Tetragonal Ti2VIr2CuGa2 from first principles

This crystal was built from Ti2MnIr2CuGa2 (P-4m2) by replacing Mn by V.

The geometry is from r2SCAN (our DFT code, 500 eV cutoff) under symmetry constraints. Values from the hybrid HSE06 (our DFT code) and PBEsol (our DFT code) follow a separate relaxation.

Computing times, on virtual CPUs of a shared Intel Xeon server
Method | k-points | One run
r2SCAN (our DFT code) | 9×9×6 | 4.5 min on 6 CPUs
PBEsol (our DFT code) | 9×9×6 | 3.1 min on 2 CPUs
r2SCAN (our DFT code, second run) | 9×9×6 | 3.5 min on 4 CPUs
MGGAC (VASP) | 9×9×6 | not given
HSE06 (our DFT code) | 7×7×5 | 4.1 min on 12 CPUs
HISS (our DFT code) | 7×7×5 | 3.7 min on 16 CPUs
PBEsol+DMFT (w2dynamics) | 10×10×8 | not given
One run is the wall time to compute the 8-atom cell from scratch, at fixed geometry with those k-points, plus any analysis of its bands, orbitals and charges, which differs between methods. DMFT's k-points and times are for primitive cells, which can have fewer atoms, and one run covers its bands and all the iterations of its loop.

r2SCAN tends to overstate a metal's moments. HSE06 tends to make a metal's bands too wide and its moments too large, so a GGA is often nearer to measurement. Bulk Ti2VIr2CuGa2 was computed with parallel spins. At its relaxed geometry under PBEsol, the lower of two antiparallel starts ends about 30 meV per magnetic atom higher, and no other order was tried. That test may not hold for r2SCAN, which finds much larger moments.

data_Ti2VIr2CuGa2
_symmetry_space_group_name_H-M 'P-4m2'
_symmetry_Int_Tables_number 115
_cell_length_a 4.295
_cell_length_b 4.295
_cell_length_c 6.131
_cell_angle_alpha 90
_cell_angle_beta 90
_cell_angle_gamma 90
loop_
_atom_site_label
_atom_site_fract_x
_atom_site_fract_y
_atom_site_fract_z
Ti1 0 0.5 0.2509
V1 0 0 0
Cu1 0.5 0.5 0.5
Ga1 0.5 0 0.256
Ir1 0.5 0.5 0
Ir2 0 0 0.5

Formation energy (eV/atom): r2SCAN gives −0.690, HSE06 gives −0.830, PBEsol gives −0.585
Spin moment per atom (μB): r2SCAN gives 0.26, HSE06 gives 0.26, PBEsol gives 0.23
Volume per atom (Å³): r2SCAN gives 14.14, HSE06 gives 14.15, PBEsol gives 13.87
Bulk modulus (GPa): PBEsol gives 201

It has no band gap in r2SCAN. It has none in HSE06 or HISS either. Dynamical mean-field theory (PBEsol+DMFT in w2dynamics; U = 3.7 eV and J = 0.57 eV on Ti d; U = 4.9 eV and J = 0.64 eV on V d) describes the paramagnet at 600 K. Such results depend on U and J. The paramagnet is a bad metal, in which d electrons of V scatter too strongly to form quasiparticles, so it has no mass enhancement. It has unscreened d moments of up to 1.8 μB.

At 0 K, r2SCAN finds no imaginary vibration at the zone centre.